Relaxed structures: Te2GeO6

A uniaxial stress strained Te2GeO6 along [001]. Positive strain is tensile. The atoms and the rest of the lattice relaxed, so that the only stress is the imposed one.

Te2GeO6 (P21/c), +1% uniaxial strain along [001], relaxed in PBEsol (VASP):
{"group": "P2_1/c", "cell": {"a": 5.247, "b": 6.811, "c": 9.003, "beta": 124.46}, "sites": [["Ge", "2d", 0.5, 0, 0.5], ["O", "4e", 0.192, 0.1518, 0.4966], ["O", "4e", 0.2365, 0.7239, 0.9187], ["O", "4e", 0.3202, 0.0773, 0.2583], ["Te", "4e", 0.1884, 0.1547, 0.7103]]}

Te2GeO6 (P21/c), +2% uniaxial strain along [001], relaxed in PBEsol (VASP):
{"group": "P2_1/c", "cell": {"a": 5.251, "b": 6.763, "c": 9.092, "beta": 124.48}, "sites": [["Ge", "2d", 0.5, 0, 0.5], ["O", "4e", 0.1929, 0.153, 0.4975], ["O", "4e", 0.2348, 0.7243, 0.9179], ["O", "4e", 0.3226, 0.0781, 0.2607], ["Te", "4e", 0.1891, 0.1525, 0.7091]]}

Te2GeO6 (P21/c), +3% uniaxial strain along [001], relaxed in PBEsol (VASP):
{"group": "P2_1/c", "cell": {"a": 5.256, "b": 6.715, "c": 9.182, "beta": 124.49}, "sites": [["Ge", "2d", 0.5, 0, 0.5], ["O", "4e", 0.1939, 0.1542, 0.4986], ["O", "4e", 0.2329, 0.7246, 0.9169], ["O", "4e", 0.3253, 0.0793, 0.2631], ["Te", "4e", 0.1899, 0.15, 0.708]]}

Te2GeO6 (P21/c), +3% uniaxial strain along [001], other dimensions held, relaxed in PBEsol (VASP):
{"group": "P2_1/c", "cell": {"a": 5.294, "b": 6.858, "c": 9.181, "beta": 125.21}, "sites": [["Ge", "2d", 0.5, 0, 0.5], ["O", "4e", 0.1968, 0.6529, 0.9992], ["O", "4e", 0.2047, 0.08, 0.2613], ["O", "4e", 0.3966, 0.2194, 0.5824], ["Te", "4e", 0.2254, 0.153, 0.7096]]}
